Crystal record: Pb6ZnSe7 (I4/mmm)

Pb6ZnSe7 was modelled from Pb6CdTe7 (I4/mmm; itself made from PbTe by substitution) by replacing Te by Se, then replacing Cd by Zn.

How was it computed?
The DFT code relaxed the cell in r2SCAN, with the DFT code's soft PAW datasets, plane waves to 500 eV, Gaussian smearing of 0.1 eV. A copy was also relaxed with the hybrid HSE06 and PBEsol.

Computing times, on virtual CPUs of a shared AMD EPYC server
Method | k-points | One run
r2SCAN | 7×7×7 | 2.3 min on 2 CPUs
PBEsol | 7×7×7 | 96 s on 2 CPUs
HSE06 | 4×4×4 | 49 s on 8 CPUs
One run is the wall time to compute the 14-atom cell from scratch, at fixed geometry with those k-points, plus any analysis of its bands, orbitals and charges, which differs between methods. Semilocal runs correct the energies, forces and stresses of HSE06 for a coarse k-mesh, and a single run's time leaves them out.

A machine-learned potential finds that this structure, once disturbed, distorts and gains at least 27 meV per atom. Spin-orbit coupling is left out of the properties listed below, though the crystal holds Pb. The HSE06 k-mesh is coarse, which can put its gap about 0.05 eV off.

Where are the atoms?
The crystal is tetragonal (I4/mmm). Its primitive cell in extended XYZ format, in Å:
14
Lattice="-3.0715 0 -3.0715 3.0715 0 -3.0715 -3.0715 -21.1789 0" pbc="T T T"
Zn 0 0 -3.071
Se -3.071 -18.684 -3.071
Se 0 0 0
Se 0 -2.495 -3.071
Se -3.071 -6.046 -3.071
Se 0 -8.937 -3.071
Se -3.071 -12.242 -3.071
Se 0 -15.133 -3.071
Pb -3.071 -2.776 -3.071
Pb 0 -5.977 -3.071
Pb -3.071 -8.991 -3.071
Pb 0 -12.188 -3.071
Pb -3.071 -15.202 -3.071
Pb 0 -18.403 -3.071

What does the calculation predict?
Property | Method and value
Band gap (eV) | r2SCAN gives 0.94, HSE06 gives 1.09, PBEsol gives 0.47
Formation energy (eV/atom) | r2SCAN gives −0.624, HSE06 gives −0.566, PBEsol gives −0.481
Volume per atom (Å³) | r2SCAN gives 28.54, HSE06 gives 28.56, PBEsol gives 27.32
Harmonic-mean electron mass (m_e) | r2SCAN gives 0.199, HSE06 gives 0.189

In r2SCAN the valence edge is mainly Se p and Pb s.

What is known of its stability?
At 0 K, r2SCAN finds it unstable, with imaginary vibration at the zone centre (down to 119i cm⁻¹).